Relaxed structures: PdNi3GeSi3

In PdNi3GeSi3, every Ni atom was replaced by Co, Ir or Pt. Each began in the structure of PdNi3GeSi3, and the atoms and the lattice relaxed within its symmetry.

PdNi3GeSi3 (R3), relaxed in r2SCAN-L (VASP):
{"group": "R3", "cell": {"a": 6.482, "c": 8.301}, "sites": [["Ge", "3a", 0, 0, 0.8369], ["Ni", "9b", 0.0217, 0.763, 0.6127], ["Pd", "3a", 0, 0, 0.1451], ["Si", "9b", 0.1094, 0.4115, 0.06]]}

PdCo3GeSi3 (R3), relaxed in r2SCAN (VASP):
{"group": "R3", "cell": {"a": 6.38, "c": 8.006}, "sites": [["Co", "9b", 0.0217, 0.7599, 0.6143], ["Ge", "3a", 0, 0, 0.8325], ["Pd", "3a", 0, 0, 0.1444], ["Si", "9b", 0.1057, 0.4069, 0.06]]}

PdCo3GeSi3 (R3), relaxed in r2SCAN-L (VASP):
{"group": "R3", "cell": {"a": 6.409, "c": 8.066}, "sites": [["Co", "9b", 0.0192, 0.7584, 0.6146], ["Ge", "3a", 0, 0, 0.8318], ["Pd", "3a", 0, 0, 0.1431], ["Si", "9b", 0.1072, 0.4076, 0.0604]]}

PdIr3GeSi3 (R3), relaxed in PBEsol (VASP):
{"group": "R3", "cell": {"a": 6.733, "c": 8.345}, "sites": [["Ge", "3a", 0, 0, 0.8394], ["Ir", "9b", 0.0462, 0.7679, 0.6083], ["Pd", "3a", 0, 0, 0.1741], ["Si", "9b", 0.1016, 0.3907, 0.0539]]}

PdIr3GeSi3 (R3), relaxed in r2SCAN-L (VASP):
{"group": "R3", "cell": {"a": 6.79, "c": 8.428}, "sites": [["Ge", "3a", 0, 0, 0.8359], ["Ir", "9b", 0.0504, 0.7695, 0.6072], ["Pd", "3a", 0, 0, 0.1781], ["Si", "9b", 0.1019, 0.3891, 0.0548]]}

PdPt3GeSi3 (R3m), unstable to distortion according to a learned potential, relaxed in PBEsol (VASP):
{"group": "R3m", "cell": {"a": 6.875, "c": 8.752}, "sites": [["Ge", "3a", 0, 0, 0.792], ["Pd", "3a", 0, 0, 0.2923], ["Pt", "9b", 0.0505, 0.5253, 0.2353], ["Si", "9b", 0.0652, 0.5326, 0.7366]]}

PdPt3GeSi3 (R3m), unstable to distortion according to a learned potential, relaxed in r2SCAN-L (VASP):
{"group": "R3m", "cell": {"a": 6.939, "c": 8.884}, "sites": [["Ge", "3a", 0, 0, 0.7893], ["Pd", "3a", 0, 0, 0.292], ["Pt", "9b", 0.0465, 0.5233, 0.2361], ["Si", "9b", 0.0674, 0.5337, 0.7368]]}

PdPt3GeSi3 (R3), held on the lattice of PdNi3GeSi3, relaxed in r2SCAN (VASP):
{"group": "R3", "cell": {"a": 6.459, "c": 8.203}, "sites": [["Ge", "3a", 0, 0, 0.8436], ["Pd", "3a", 0, 0, 0.1784], ["Pt", "9b", 0.0568, 0.609, 0.2732], ["Si", "9b", 0.1076, 0.3928, 0.0528]]}

PdPt3GeSi3 (R3), held on the lattice of PdNi3GeSi3, relaxed in PBEsol (VASP):
{"group": "R3", "cell": {"a": 6.456, "c": 8.172}, "sites": [["Ge", "3a", 0, 0, 0.8454], ["Pd", "3a", 0, 0, 0.1774], ["Pt", "9b", 0.0524, 0.7784, 0.6065], ["Si", "9b", 0.1051, 0.3911, 0.0525]]}

PdPt3GeSi3 (R3), held on the lattice of PdNi3GeSi3, relaxed in r2SCAN-L (VASP):
{"group": "R3", "cell": {"a": 6.481, "c": 8.302}, "sites": [["Ge", "3a", 0, 0, 0.8432], ["Pd", "3a", 0, 0, 0.179], ["Pt", "9b", 0.056, 0.7807, 0.6061], ["Si", "9b", 0.1076, 0.3916, 0.0531]]}
